Computed properties of NiCo4 (I4/mmm)

This crystal was modelled from NiCu4 (I4/mmm) by replacing Cu by Co.

How was it computed?
The geometry is from r2SCAN (VASP, 500 eV cutoff) under symmetry constraints. Single-point runs followed with PBEsol+SOC (VASP). Values from PBEsol (VASP) and the machine-learned potential PET-OMat-S follow a separate relaxation.

Computing times, on virtual CPUs of a shared Intel Xeon server
Method | k-points | One run
r2SCAN (VASP) | 15×15×15 | 4.4 min on 16 CPUs
PBEsol (VASP) | 15×15×15 | 3.3 min on 4 CPUs
PBEsol+SOC (VASP) | 15×15×15 | 8.6 min on 8 CPUs
MS0 (VASP) | 15×15×15 | 15 min on 4 CPUs
PET-OMat-S | n/a | under 1 s on 1 CPU
One run is the wall time to compute the 5-atom cell from scratch, at fixed geometry with those k-points, plus any analysis of its bands, orbitals and charges, which differs between methods.

r2SCAN tends to overstate a metal's moments. The density of states is a broadened average over interpolated bands, and can be 20% or more from the value at the Fermi level itself. Bulk NiCo4 was computed with parallel spins. At its relaxed geometry under PBEsol, the lower of two antiparallel starts ends about 30 meV per magnetic atom higher, and no other order was tried.

Where are the atoms?
{"space_group": "I4/mmm (No. 139)", "abc_angstrom": [2.475, 2.475, 17.57], "angles": [90, 90, 90], "sites": [["Ni", "2a", 0, 0, 0], ["Co", "4e", 0, 0, 0.1998], ["Co", "4e", 0, 0, 0.3997]]}

What does the calculation predict?
Property | r2SCAN | PBEsol | PBEsol+SOC | PET-OMat-S
Formation energy (eV/atom) | −0.016 | 0.011 | n/a | 0.009
Spin moment per atom (μB) | 1.62 | 1.42 | 1.44 | n/a
Volume per atom (Å³) | 10.77 | 10.38 | n/a | 10.83
Bulk modulus (GPa) | n/a | n/a | n/a | 170
Density of states at E_F (states/eV per atom) | 0.83 | 1.10 | 1.15 | n/a

It has no band gap in r2SCAN, and the states at the Fermi level are mainly Co d.

What is known of its stability?
At 0 K, PET-OMat-S finds no imaginary vibration in a supercell of 80 atoms.